Crystal record: Ni3SeO6 (R3)

This crystal was built from Ni3TeO6 (R3) by replacing Te by Se.

VASP relaxed the cell in PBEsol, with PBE PAW potentials (O, Ni, Se), a 520 eV cutoff, Gaussian smearing of 0.02 eV. A copy was also relaxed with the machine-learned potential PET-OMat-S.

Computing times, on virtual CPUs of a shared server
Method | k-points | One run
PBEsol (VASP) | 6×6×6 | 3.2 min on 4 CPUs
PET-OMat-S | n/a | under 1 s on 1 CPU
One run is the wall time to compute the 10-atom cell from scratch, at fixed geometry with those k-points, plus any analysis of its bands, orbitals and charges, which differs between methods.

PBEsol often misses the gap of magnetic compounds like this one. Bulk Ni3SeO6 was computed with one antiparallel order, which can lower its symmetry. At its relaxed geometry under PBEsol, the parallel order ends about 115 meV per magnetic atom higher, and no other order was tried.

The crystal is trigonal (R3). Its primitive cell in POSCAR format:
Ni3SeO6
1.0
-2.4753 -1.4291 -4.5179
0 2.8582 -4.5179
2.4753 -1.4291 -4.5179
O Ni Se
6 3 1
Direct
0.9051 0.5688 0.1958
0.1958 0.9051 0.5688
0.5688 0.1958 0.9051
0.6888 0.0859 0.3812
0.0859 0.3812 0.6888
0.3812 0.6888 0.0859
0.9835 0.9835 0.9835
0.782 0.782 0.782
0.4878 0.4878 0.4878
0.2894 0.2894 0.2894

Ni has 6 O at 1.95 to 2.13 Å; Se has 6 O at 1.88 to 1.98 Å.

Property | PBEsol | PET-OMat-S
Formation energy (eV/atom) | −0.741 | n/a
Spin moment per atom (μB) | 0.20 | n/a
Volume per atom (Å³) | 9.59 | 10.05
Bulk modulus (GPa) | n/a | 160

It has no band gap in PBEsol.

At 0 K, PET-OMat-S finds no imaginary vibration in a supercell of 80 atoms.